Relaxed structures: NbC

One point defect at a time was put into strained NbC: C vacancy; Nb vacancy; O interstitial. The perfect cell has 32 atoms. Its lattice was held, and the atoms relaxed.

A neutral C vacancy in NbC (I4/mmm), under -0.8% of biaxial strain in the (001) plane, 32-atom cell, relaxed in PBEsol (VASP):
{"group": "I4/mmm", "cell": {"a": 8.815, "c": 8.93}, "sites": [["C", "2a", 0, 0, 0], ["C", "4c", 0, 0.5, 0], ["C", "8h", 0.2487, 0.2487, 0.5], ["C", "16n", 0, 0.2489, 0.2511], ["Nb", "4d", 0, 0.5, 0.25], ["Nb", "4e", 0, 0, 0.2382], ["Nb", "8f", 0.25, 0.25, 0.25], ["Nb", "8i", 0, 0.2499, 0], ["Nb", "8j", 0, 0.26, 0.5]]}

A neutral Nb vacancy in NbC (I4/mmm), under -0.8% of biaxial strain in the (001) plane, 32-atom cell, relaxed in PBEsol (VASP):
{"group": "I4/mmm", "cell": {"a": 8.815, "c": 8.93}, "sites": [["C", "4d", 0, 0.5, 0.25], ["C", "4e", 0, 0, 0.2523], ["C", "8f", 0.25, 0.25, 0.25], ["C", "8i", 0, 0.2497, 0], ["C", "8j", 0, 0.2498, 0.5], ["Nb", "2b", 0, 0, 0.5], ["Nb", "4c", 0, 0.5, 0], ["Nb", "8h", 0.2454, 0.2454, 0], ["Nb", "16n", 0, 0.2465, 0.2449]]}

A neutral O interstitial in NbC (I4/mmm), under -0.8% of biaxial strain in the (001) plane, 32-atom cell, relaxed in PBEsol (VASP):
33
Lattice="0 -6.233 4.4648 6.233 0 -4.4648 6.233 0 4.4648" pbc="T T T"
C 6.222 -3.091 -2.229
Nb 7.778 -1.546 -2.196
C 6.222 0 -2.229
Nb 4.737 -1.546 -1.997
C 7.787 -4.659 0.002
Nb 3.088 -3.102 0.049
Nb 6.209 -3.125 0.046
C 1.56 -1.546 0.02
C 4.666 -1.546 0.039
C 7.735 -1.546 0.004
O 10.08 -1.546 0.663
C 9.343 -6.211 2.241
Nb 4.643 -4.702 2.235
Nb 7.741 -4.664 2.238
Nb 10.876 -4.622 2.235
C 3.11 -3.113 2.241
C 6.219 -3.116 2.233
Nb 4.709 -1.546 2.16
C 3.081 -6.196 2.295
C 9.314 -3.129 2.295
Nb 7.788 -1.546 2.252
C 4.886 -1.546 4.281
Nb 0.075 -6.189 4.412
Nb 9.267 -6.085 4.395
Nb 3.034 -3.239 4.395
Nb 6.308 -3.135 4.412
Nb 3.088 -6.222 4.514
Nb 6.209 -6.2 4.511
C 4.665 -4.651 4.466
C 7.787 -4.666 4.467
C 10.898 -4.673 4.466
C 6.219 -6.208 6.698
Nb 7.741 -4.66 6.703
